Relaxed structures: HfTiO4

In HfTiO4, every Ti atom was replaced by Si or W. Each began in the structure of HfTiO4, and the atoms and the lattice relaxed within its symmetry.

HfTiO4 (I-4m2), relaxed in PBE (CP2K):
{"group": "I-4m2", "cell": {"a": 3.901, "c": 10.112}, "sites": [["Hf", "2d", 0, 0.5, 0.75], ["O", "4e", 0, 0, 0.1971], ["O", "4f", 0, 0.5, 0.5383], ["Ti", "2a", 0, 0, 0]]}

HfSiO4 (I-4m2), relaxed in LDA (VASP):
{"group": "I-4m2", "cell": {"a": 3.682, "c": 9.739}, "sites": [["Hf", "2d", 0, 0.5, 0.75], ["O", "4e", 0, 0, 0.1783], ["O", "4f", 0, 0.5, 0.5297], ["Si", "2a", 0, 0, 0]]}

HfWO4 (I-4m2), relaxed in LDA (VASP):
{"group": "I-4m2", "cell": {"a": 3.987, "c": 9.072}, "sites": [["Hf", "2d", 0, 0.5, 0.75], ["O", "4e", 0, 0, 0.2266], ["O", "4f", 0, 0.5, 0.5096], ["W", "2a", 0, 0, 0]]}

HfWO4 (I-4m2), relaxed in PBE (CP2K):
{"group": "I-4m2", "cell": {"a": 4.004, "c": 9.404}, "sites": [["Hf", "2d", 0, 0.5, 0.75], ["O", "4e", 0, 0, 0.2208], ["O", "4f", 0, 0.5, 0.5128], ["W", "2a", 0, 0, 0]]}

HfWO4 (I-4m2), held on the lattice of HfTiO4, relaxed in LDA (VASP):
{"group": "I-4m2", "cell": {"a": 3.85, "c": 9.954}, "sites": [["Hf", "2d", 0, 0.5, 0.75], ["O", "4e", 0, 0, 0.206], ["O", "4f", 0, 0.5, 0.5228], ["W", "2a", 0, 0, 0]]}

HfWO4 (I-4m2), held on the lattice of HfTiO4, relaxed in PBE (CP2K):
{"group": "I-4m2", "cell": {"a": 3.901, "c": 10.112}, "sites": [["Hf", "2d", 0, 0.5, 0.75], ["O", "4e", 0, 0, 0.2067], ["O", "4f", 0, 0.5, 0.519], ["W", "2a", 0, 0, 0]]}
